Relaxed structures: BaMnAu2

Biaxial strain was applied to BaMnAu2 in the (110) plane. Positive strain is tensile. Indices refer to the conventional cell of the ordered crystal (P4/mmm). The atoms and the rest of the lattice relaxed, so that the only stress is the imposed one.

BaMnAu2 (P4/mmm), -1% biaxial strain in the (110) plane, spin-polarized, relaxed in PBEsol (GPAW):
{"group": "Cmmm", "cell": {"a": 4.803, "b": 4.893, "c": 7.412}, "sites": [["Au", "4l", 0, 0.5, 0.1876], ["Ba", "2d", 0, 0, 0.5], ["Mn", "2a", 0, 0, 0]]}

BaMnAu2 (P4/mmm), -0.5% biaxial strain in the (110) plane, spin-polarized, relaxed in PBEsol (GPAW):
{"group": "Cmmm", "cell": {"a": 4.827, "b": 4.872, "c": 7.449}, "sites": [["Au", "4l", 0, 0.5, 0.1871], ["Ba", "2d", 0, 0, 0.5], ["Mn", "2a", 0, 0, 0]]}

BaMnAu2 (P4/mmm), +0.5% biaxial strain in the (110) plane, spin-polarized, relaxed in PBEsol (GPAW):
{"group": "Cmmm", "cell": {"a": 4.832, "b": 4.876, "c": 7.524}, "sites": [["Au", "4l", 0, 0.5, 0.1862], ["Ba", "2d", 0, 0, 0.5], ["Mn", "2a", 0, 0, 0]]}

BaMnAu2 (P4/mmm), +1% biaxial strain in the (110) plane, spin-polarized, relaxed in PBEsol (GPAW):
{"group": "Cmmm", "cell": {"a": 4.813, "b": 4.9, "c": 7.562}, "sites": [["Au", "4l", 0, 0.5, 0.1857], ["Ba", "2d", 0, 0, 0.5], ["Mn", "2a", 0, 0, 0]]}

BaMnAu2 (P4/mmm), +1% biaxial strain in the (110) plane, other dimensions held, spin-polarized, relaxed in PBEsol (GPAW):
{"group": "Cmmm", "cell": {"a": 4.852, "b": 4.9, "c": 7.562}, "sites": [["Au", "4l", 0, 0.5, 0.1855], ["Ba", "2d", 0, 0, 0.5], ["Mn", "2a", 0, 0, 0]]}
